Relaxed structures: KYAl8

In KYAl8, every K atom was replaced by Rb or Cs. Each began in the structure of KYAl8, and the atoms and the lattice relaxed within its symmetry.

RbYAl8 (C2/m), held on the lattice of KYAl8, relaxed in LDA (GPAW):
{"group": "C2/m", "cell": {"a": 11.99, "b": 4.29, "c": 8.49, "beta": 111.51}, "sites": [["Al", "4i", 0.1001, 0.5, 0.8224], ["Al", "4i", 0.1273, 0.5, 0.3069], ["Al", "4i", 0.2385, 0, 0.8769], ["Al", "4i", 0.2413, 0.5, 0.646], ["Rb", "2c", 0, 0, 0.5], ["Y", "2a", 0, 0, 0]]}
